Relaxed structures: Sr3SiO5

In Sr3SiO5, one Sr atom in 12 (6-fold site) was replaced by Rb or Ag. All runs used one cell of 36 atoms, in which the atoms and the lattice relaxed.

Sr3SiO5 (P4/ncc), relaxed in r2SCAN+D4:
{"group": "P4/ncc", "origin": 2, "cell": {"a": 6.92, "c": 10.777}, "sites": [["O", "4c", 0.25, 0.25, 0.2216], ["O", "16g", 0.0922, 0.649, 0.5922], ["Si", "4b", 0.25, 0.75, 0], ["Sr", "4c", 0.25, 0.25, 0.4922], ["Sr", "8f", 0.0628, 0.5628, 0.25]]}

Rb substituting for Sr (6-fold site) in Sr3SiO5 (P4/ncc), 1 in 12, spin-polarized, relaxed in r2SCAN:
36
Lattice="7.003 -0.0635 -0.0186 -0.0635 7.003 -0.0186 -0.0279 -0.0279 10.8175" pbc="T T T"
Sr 3.464 6.846 0.082
O 1.038 6.374 0.843
O 2.931 2.286 0.94
O 4.398 4.501 0.877
O 5.829 0.542 1.011
O 6.899 3.349 2.345
Sr 1.334 1.282 2.622
Sr 4.829 2.097 2.686
Rb 2.197 4.729 2.686
Sr 5.644 5.591 2.749
O 3.577 0.027 3.026
O 6.384 1.097 4.361
O 4.639 3.995 4.431
O 2.425 2.528 4.494
O 0.552 5.888 4.528
Sr 0.08 3.461 5.289
Si 6.895 -0.033 5.43
Si 3.488 3.372 5.409
Sr 3.315 0.021 5.534
O 2.733 4.529 6.304
O 5.591 6.373 6.289
O 4.139 2.353 6.511
O 0.936 0.663 6.553
O -0.035 3.56 7.781
Sr 4.756 4.76 7.991
Sr 5.647 1.251 8.095
Sr 1.285 5.612 8.095
Sr 2.137 2.142 8.198
O 3.338 6.933 8.408
O 6.235 5.962 9.636
O 4.545 2.759 9.678
O 0.524 1.306 9.9
O 2.368 4.165 9.885
Sr 6.877 3.583 10.655
Si 6.93 0.003 10.759
Si 3.526 3.41 10.781

Rb substituting for Sr (6-fold site) in Sr3SiO5 (P4/ncc), 1 in 12, spin-polarized, relaxed in PBEsol:
36
Lattice="6.968 -0.0637 -0.0211 -0.0637 6.968 -0.0211 -0.0317 -0.0317 10.7777" pbc="T T T"
Sr 3.449 6.814 0.102
O 1.06 6.35 0.838
O 2.924 2.26 0.941
O 4.372 4.501 0.869
O 5.79 0.524 1.014
O 6.863 3.326 2.319
Sr 1.327 1.284 2.606
Sr 4.808 2.08 2.673
Rb 2.181 4.707 2.673
Sr 5.604 5.561 2.74
O 3.562 0.026 3.028
O 6.365 1.098 4.333
O 4.628 3.964 4.406
O 2.387 2.516 4.477
O 0.538 5.828 4.509
Sr 0.074 3.44 5.244
Si 6.855 -0.042 5.411
Si 3.466 3.356 5.39
Sr 3.29 0.025 5.492
O 2.726 4.531 6.29
O 5.529 6.35 6.265
O 4.106 2.325 6.5
O 0.94 0.637 6.552
O -0.037 3.537 7.72
Sr 4.736 4.737 7.954
Sr 5.616 1.241 8.062
Sr 1.29 5.567 8.062
Sr 2.12 2.121 8.17
O 3.319 6.893 8.404
O 4.532 2.751 9.625
O 6.219 5.917 9.572
O 2.326 4.13 9.834
O 0.507 1.327 9.859
Sr 6.831 3.566 10.632
Si 6.899 0.002 10.713
Si 3.501 3.391 10.734

Rb substituting for Sr (6-fold site) in Sr3SiO5 (P4/ncc), 1 in 12, spin-polarized, relaxed in r2SCAN+D4:
36
Lattice="6.968 -0.0612 -0.0158 -0.0612 6.968 -0.0158 -0.0234 -0.0234 10.8063" pbc="T T T"
Sr 3.445 6.818 0.073
O 2.893 2.28 0.945
O 4.389 4.471 0.884
O 1.022 6.322 0.856
O 5.8 0.565 1.008
O 6.871 3.33 2.358
Sr 1.317 1.267 2.628
Sr 4.792 2.103 2.686
Rb 2.195 4.7 2.686
Sr 5.628 5.578 2.743
O 3.565 0.024 3.014
O 6.33 1.095 4.363
O 4.616 4.002 4.427
O 2.424 2.506 4.487
O 0.573 5.873 4.516
Sr 0.077 3.45 5.299
Si 6.866 -0.027 5.426
Si 3.475 3.363 5.404
Sr 3.311 0.02 5.525
O 2.704 4.505 6.303
O 5.584 6.321 6.295
O 0.938 0.68 6.54
O 4.142 2.352 6.502
O -0.031 3.541 7.786
Sr 4.725 4.734 7.995
Sr 5.63 1.241 8.089
Sr 1.27 5.602 8.089
Sr 2.138 2.146 8.183
O 3.331 6.903 8.392
O 6.191 5.934 9.638
O 4.52 2.73 9.676
O 0.55 1.288 9.883
O 2.367 4.167 9.875
Sr 6.852 3.561 10.653
Si 6.899 0.005 10.752
Si 3.509 3.396 10.774

Ag substituting for Sr (6-fold site) in Sr3SiO5 (P4/ncc), 1 in 12, spin-polarized, relaxed in r2SCAN:
36
Lattice="6.9228 -0.092 -0.0232 -0.092 6.9228 -0.0232 -0.0351 -0.0351 10.8059" pbc="T T T"
Si 3.502 3.332 -0.01
Sr 3.404 6.635 0.06
O 1.001 6.23 0.814
O 2.887 2.099 0.852
O 4.323 4.29 1.034
O 5.807 0.577 1.087
O 0.186 3.604 2.423
Sr 1.286 1.337 2.554
Sr 4.671 2.142 2.678
Ag 1.799 5.014 2.678
Sr 5.476 5.527 2.803
O 3.209 6.627 2.933
O 6.236 1.006 4.27
O 2.523 2.49 4.323
O 4.714 3.926 4.504
O 0.583 5.812 4.542
Sr 0.179 3.409 5.297
Si 6.823 -0.037 5.387
Si 3.481 3.311 5.367
Sr 3.255 -0.045 5.489
O 2.653 4.43 6.244
O 5.541 6.267 6.279
O 0.94 0.764 6.458
O 4.039 2.262 6.487
O -0.038 3.519 7.781
Sr 4.669 4.659 7.958
Sr 5.563 1.215 8.081
Sr 1.2 5.578 8.081
Sr 2.119 2.109 8.204
O 3.259 6.816 8.381
O 4.516 2.739 9.675
O 6.015 5.838 9.705
O 0.511 1.237 9.884
O 2.348 4.125 9.919
Sr 6.824 3.523 10.673
Si 6.815 -0.045 10.775

Ag substituting for Sr (6-fold site) in Sr3SiO5 (P4/ncc), 1 in 12, spin-polarized, relaxed in PBEsol:
36
Lattice="6.9194 -0.1043 -0.035 -0.1043 6.9194 -0.035 -0.0539 -0.0539 10.7328" pbc="T T T"
Si 3.52 3.323 -0.029
Sr 3.416 6.586 0.06
O 1.039 6.251 0.741
O 2.95 2.051 0.823
O 4.354 4.281 1.016
O 5.787 0.492 1.109
O 0.18 3.627 2.38
Sr 1.293 1.373 2.476
Sr 4.681 2.107 2.648
Ag 1.72 5.069 2.648
Sr 5.415 5.495 2.821
O 3.161 6.608 2.916
O 6.296 1.001 4.187
O 2.507 2.434 4.281
O 4.737 3.838 4.473
O 0.537 5.749 4.556
Sr 0.202 3.372 5.236
Si 6.789 -0.056 5.345
Si 3.465 3.268 5.325
Sr 3.178 -0.043 5.45
O 2.649 4.425 6.176
O 5.417 6.294 6.16
O 0.897 0.72 6.477
O 3.977 2.217 6.475
O -0.056 3.51 7.685
Sr 4.67 4.642 7.843
Sr 5.538 1.196 8.015
Sr 1.215 5.519 8.015
Sr 2.092 2.064 8.186
O 3.225 6.79 8.344
O 4.518 2.757 9.554
O 6.014 5.837 9.553
O 0.441 1.317 9.869
O 2.309 4.085 9.853
Sr 6.778 3.556 10.579
Si 6.79 -0.055 10.685

Ag substituting for Sr (6-fold site) in Sr3SiO5 (P4/ncc), 1 in 12, spin-polarized, relaxed in r2SCAN+D4:
36
Lattice="6.8662 -0.0821 -0.0151 -0.0821 6.8662 -0.0151 -0.022 -0.022 10.8131" pbc="T T T"
Si 3.455 3.313 0.002
Sr 3.367 6.617 0.057
O 2.802 2.109 0.874
O 0.977 6.151 0.862
O 4.277 4.266 1.047
O 5.774 0.645 1.071
O 0.184 3.554 2.448
Sr 1.264 1.296 2.599
Sr 4.62 2.153 2.688
Ag 1.843 4.93 2.688
Sr 5.477 5.51 2.778
O 3.219 6.589 2.928
O 6.128 1 4.305
O 2.507 2.496 4.329
O 4.664 3.971 4.502
O 0.623 5.796 4.514
Sr 0.156 3.406 5.32
Si 6.788 -0.025 5.397
Si 3.46 3.318 5.374
Sr 3.283 -0.046 5.479
O 2.621 4.405 6.276
O 5.577 6.181 6.342
O 0.966 0.799 6.427
O 4.059 2.272 6.476
O -0.029 3.491 7.816
Sr 4.628 4.625 8.007
Sr 5.538 1.213 8.095
Sr 1.182 5.57 8.095
Sr 2.126 2.123 8.183
O 3.26 6.78 8.374
O 4.479 2.692 9.714
O 0.57 1.174 9.848
O 5.952 5.785 9.762
O 2.346 4.13 9.913
Sr 6.798 3.469 10.711
Si 6.776 -0.037 10.793
